Relaxed structures: Li2Fe3VO8

One point defect at a time was put into Li2Fe3VO8: Fe vacancy; V-on-Fe antisite. The perfect cell has 28 atoms. Its lattice was held, and the atoms relaxed.

Li2Fe3VO8 (P63mc), spin-polarized, relaxed in PBEsol (VASP) (doubtful):
{"group": "P6_3mc", "cell": {"a": 5.573, "c": 9.223}, "sites": [["Fe", "6c", 0.1738, 0.3476, 0.2136], ["Li", "2a", 0, 0, 0.496], ["Li", "2b", "1/3", "2/3", 0.8918], ["O", "2a", 0, 0, 0.3048], ["O", "2b", "1/3", "2/3", 0.0997], ["O", "6c", 0.0401, 0.52, 0.3408], ["O", "6c", 0.1696, 0.3393, 0.5998], ["V", "2b", "1/3", "2/3", 0.4957]]}

A neutral Fe vacancy in Li2Fe3VO8 (P63mc), 28-atom cell, spin-polarized, relaxed in PBEsol (VASP):
27
Lattice="5.5731 0 0 -2.7865 4.8264 0 0 0 9.2235" pbc="T T T"
O 0 3.214 0.902
O 2.787 3.217 0.889
O 1.407 0.773 0.971
O 4.166 0.773 0.971
Fe 0 1.679 1.965
Fe -1.317 4.004 1.966
Fe 1.317 4.004 1.966
O 2.787 4.822 2.829
O -1.233 2.514 3.114
O 1.233 2.514 3.114
O 0 4.658 3.093
Li 2.787 1.626 3.731
V 0 3.27 4.637
Li 2.787 4.749 4.634
O -1.239 4.147 5.388
O 1.239 4.147 5.388
O 0 1.665 5.546
O 2.787 1.624 5.635
Fe 1.466 0.837 6.596
Fe 4.108 0.837 6.596
O 0 0.003 7.282
O 2.787 0.128 7.721
O 1.478 2.1 7.946
O 4.095 2.1 7.946
Li 0 3.181 8.199
Li 0 0.093 9.068
V 2.787 1.746 9.074

A neutral V-on-Fe antisite in Li2Fe3VO8 (P63mc), 28-atom cell, spin-polarized, relaxed in PBEsol (VASP) (doubtful):
28
Lattice="5.5731 0 0 -2.7865 4.8264 0 0 0 9.2235" pbc="T T T"
V 2.787 1.585 0.027
O 1.424 0.812 0.942
O 4.149 0.812 0.942
O 0 3.217 0.93
O 2.787 3.192 0.91
Fe 0 1.676 1.985
Fe -1.338 3.982 1.981
Fe 1.338 3.982 1.981
O 2.787 4.823 2.826
O -1.227 2.507 3.15
O 1.227 2.507 3.15
O 0 4.619 3.153
Li 2.787 1.592 3.518
Li 0 0.006 4.587
V 0 3.201 4.562
O 2.787 1.605 5.403
O 0 1.66 5.522
O -1.371 4.009 5.543
O 1.371 4.009 5.543
Fe 1.478 0.866 6.553
Fe 4.095 0.866 6.553
V 2.787 2.995 6.616
O 2.787 4.824 7.372
O 2.787 0.246 7.761
O 1.522 2.34 7.798
O 4.051 2.34 7.798
Li 0 3.277 8.271
Li 0 0.024 9.154
